Tetragonal Sr2CrMoO8 from first principles

Sr2CrMoO8 was modelled from CaCrO4 (I41/amd) by replacing 50% of the Cr by Mo in an ordered pattern, then replacing Ca by Sr.

r2SCAN: meta-GGA DFT (VASP), gave the structure
PBE: plane-wave DFT (VASP), relaxed for itself
MACE-MPA-0: machine-learned potential, relaxed for itself

Computing times, on virtual CPUs of a shared server
Method | k-points | One run
r2SCAN (VASP) | 5×5×5 | not given
r2SCAN (GPAW) | 5×5×5 | 12 min on 8 CPUs
PBE (VASP) | 5×5×5 | not given
MS2 (GPAW) | 5×5×5 | 11 min on 8 CPUs
MACE-MPA-0 | n/a | under 1 s on 1 CPU
One run is the wall time to compute the 12-atom cell from scratch, at fixed geometry with those k-points, plus any analysis of its bands, orbitals and charges, which differs between methods.

The properties listed below are for a state without spin. Of similar compositions that were left so, about one in seven turned out to have a magnetic state that lies lower, so the missing moment may come from the set-up.

Property | r2SCAN | PBE | MACE-MPA-0
Band gap (eV) | 2.98 | 2.79 | n/a
Formation energy (eV/atom) | −2.628 | −2.513 | n/a
Volume per atom (Å³) | 16.22 | 16.68 | 16.94
Bulk modulus (GPa) | n/a | n/a | 54
Harmonic-mean electron mass (m_e) | 2.187 | 2.042 | n/a

In r2SCAN the gap is direct; the valence edge is mainly O p; the conduction edge is mainly Cr d.

At 0 K, MACE-MPA-0 finds no imaginary vibration at the zone centre.

data_Sr2CrMoO8
_symmetry_space_group_name_H-M 'I-4m2'
_symmetry_Int_Tables_number 119
_cell_length_a 7.624
_cell_length_b 7.624
_cell_length_c 6.695
_cell_angle_alpha 90
_cell_angle_beta 90
_cell_angle_gamma 90
loop_
_atom_site_label
_atom_site_fract_x
_atom_site_fract_y
_atom_site_fract_z
O1 0.3265 0 0.1007
O2 0 0.1812 0.3351
Sr1 0 0.5 0.25
Sr2 0 0 0
Mo1 0 0 0.5
Cr1 0.5 0 0.25

Mo has 4 O at 1.77 Å.